Computed properties of K2AuBr4 (P4/mmm)

The starting structure is a calculated one from the Alexandria database (agm002155294).

Method
VASP relaxed the cell in r2SCAN, with PBE PAW potentials (K_sv, Br, Au), a 450 eV cutoff, Gaussian smearing of 0.1 eV. A copy was also relaxed with PBEsol (GPAW), the machine-learned potential PET-OMAD-S and WC (Quantum ESPRESSO).

Computing times, on virtual CPUs of a shared Intel Xeon server
Method | k-points | One run
r2SCAN (VASP) | 5×5×8 | not given
r2SCAN (GPAW) | 5×5×8 | 3.4 min on 8 CPUs
PBEsol (GPAW) | 5×5×8 | 2.9 min on 2 CPUs
WC (Quantum ESPRESSO) | 5×5×8 | not given
rSCAN (VASP) | 5×5×8 | not given
PET-OMAD-S | n/a | under 1 s on 1 CPU
One run is the wall time to compute the 7-atom cell from scratch, at fixed geometry with those k-points, plus any analysis of its bands, orbitals and charges, which differs between methods.

The formation energy's elemental references include the Br2 molecule. The density of states is a broadened average over interpolated bands, and can be 20% or more from the value at the Fermi level itself.

Structure
The crystal is tetragonal, P4/mmm (No. 123), with a = 7.487 Å, c = 4.273 Å. Its sites are K 2e (0, 1/2, 1/2); Br 4j (0.243, 0.243, 0); Au 1a (0, 0, 0).

Stability
At 0 K, PBEsol finds no imaginary vibration at the zone centre.

Properties
Property | r2SCAN | PBEsol | PET-OMAD-S | WC
Formation energy (eV/atom) | −1.328 | −1.189 | −1.163 | −1.166
Volume per atom (Å³) | 34.22 | 33.18 | 32.88 | 33.66
Bulk modulus (GPa) | 13 | 13 | 13 | n/a
Density of states within 0.4 eV of E_F (states/eV per atom) | 0.31 | 0.29 | n/a | 0.29
Shear modulus (GPa) | 7 | 7 | 8 | n/a
Debye temperature from elasticity (K) | 134 | 130 | 140 | n/a

It has no band gap in r2SCAN, and the states at the Fermi level are mainly Br p and Au d. The hybrid HSE06 in the program VASP has no result, as it failed a test of convergence. The hybrid MN12-SX in the program VASP has no result, as it failed a test of convergence.